Computed properties of CdHg2Zn2Te5 (R3m)

The starting structure is that of ZnTe (F-43m), with 2/5 of the Zn replaced by Hg and 1/5 of the Zn replaced by Cd in one ordered arrangement.

We optimised the atoms and lattice with plane-wave r2SCAN in our DFT code, keeping the symmetry. We then ran the hybrid HSE06 (our DFT code) on the result.

Computing times, on virtual CPUs of a shared AMD EPYC server
Method | k-points | One run
r2SCAN (our DFT code) | 6×6×6 | 1.9 min on 1 CPU
r2SCAN+D3(BJ)-ATM (our DFT code) | 6×6×6 | 68 s on 1 CPU
MGGAC (VASP) | 6×6×6 | not given
HSE06 (our DFT code) | 4×4×4 | 64 s on 4 CPUs
DD-r2SCANH+SOC (our DFT code) | 4×4×4 | 5 min on 16 CPUs
One run is the wall time to compute the 10-atom cell from scratch, at fixed geometry with those k-points, plus any analysis of its bands, orbitals and charges, which differs between methods. One run of DD-r2SCANH+SOC (our DFT code) leaves out the run for its permittivity.

Spin-orbit coupling is left out of the properties listed below, though the crystal holds Hg and Te. For the thermal conductivity, force constants were fitted to randomly displaced supercells, with k-meshes of their own, for the phonons' Boltzmann equation with three-phonon, four-phonon and isotope scattering. The crystal is perfect, ordered and at its 0 K volume, and conduction and scattering by electrons are left out. With r2SCAN or PBEsol, half of about 90 measured crystals came within a fifth and nine in ten within a factor of 2, not counting the softest and most anharmonic, for which no value is given. Heat that tunnels between modes is added, by Wigner's formula. Where a gap was too narrow for Born charges, long-range dipole forces are left out, which in tests changed a value by up to about 10%. A random alloy can conduct several times less than an ordered one, and tens of times less if its masses differ widely. A learned potential lacks long-range dipole forces, and is typically 10 to 25% from DFT.

The crystal is trigonal (R3m). Its primitive cell in JSON:
{"lattice_angstrom": [[2.2546, 3.9051, 0.0], [-2.2546, 3.9051, 0.0], [0.0, -2.6034, 18.5071]], "species": ["Zn", "Zn", "Cd", "Te", "Te", "Te", "Te", "Te", "Hg", "Hg"], "fractional": [[0.2989, 0.2989, 0.8967], [0.5005, 0.5005, 0.5014], [0.6988, 0.6988, 0.0964], [0.9515, 0.9515, 0.8544], [0.5481, 0.5481, 0.6443], [0.1531, 0.1531, 0.4594], [0.7496, 0.7496, 0.2487], [0.3466, 0.3466, 0.0398], [0.9007, 0.9007, 0.702], [0.1023, 0.1023, 0.3069]]}

Property | Method and value
Band gap (eV) | r2SCAN gives 0.46, HSE06 gives 0.88
Formation energy (eV/atom) | r2SCAN gives −0.395
Volume per atom (Å³) | r2SCAN gives 32.59
Mean lattice thermal conductivity at 300 K (W/(m K)) | r2SCAN gives 1.49

In r2SCAN the gap is direct; the valence edge is mainly Te p; the conduction edge is mainly Hg s, Te s and Zn s. With a new fit of force constants to other supercells, with denser k-meshes, and a denser mesh of phonons, r2SCAN gives a mean lattice thermal conductivity at 300 K of 1.72 W/(m K). MGGAC in the program VASP disagrees on the band gap, giving 1.37 eV. Local-orbital LDA in the program SIESTA disagrees on the formation energy, giving −0.170 eV/atom.

At 0 K, r2SCAN finds no imaginary vibration at the zone centre.